Relaxed structures: Ta2NbC3

One point defect at a time was put into Ta2NbC3: C vacancy (next to 6 Ta); Nb vacancy. The perfect cell has 24 atoms. Its lattice was held, and the atoms relaxed.

A neutral C vacancy (next to 6 Ta) in Ta2NbC3 (P-3m1), 24-atom cell, relaxed in PBE (VASP):
{"group": "P-3m1", "cell": {"a": 6.335, "c": 7.764}, "sites": [["C", "2d", "1/3", "2/3", 0.6733], ["C", "3e", 0, 0.5, 0], ["C", "6i", 0.1663, 0.3327, 0.331], ["Nb", "1b", 0, 0, 0.5], ["Nb", "3f", 0, 0.5, 0.5], ["Ta", "2d", "1/3", "2/3", 0.1669], ["Ta", "6i", 0.1693, 0.3386, 0.8311]]}

A neutral Nb vacancy in Ta2NbC3 (P-3m1), 24-atom cell, relaxed in PBE (VASP):
{"group": "P-3m1", "cell": {"a": 6.335, "c": 7.764}, "sites": [["C", "1a", 0, 0, 0], ["C", "2d", "1/3", "2/3", 0.6677], ["C", "3e", 0, 0.5, 0], ["C", "6i", 0.1692, 0.3385, 0.3293], ["Nb", "3f", 0, 0.5, 0.5], ["Ta", "2d", "1/3", "2/3", 0.1538], ["Ta", "6i", 0.1633, 0.3265, 0.8231]]}
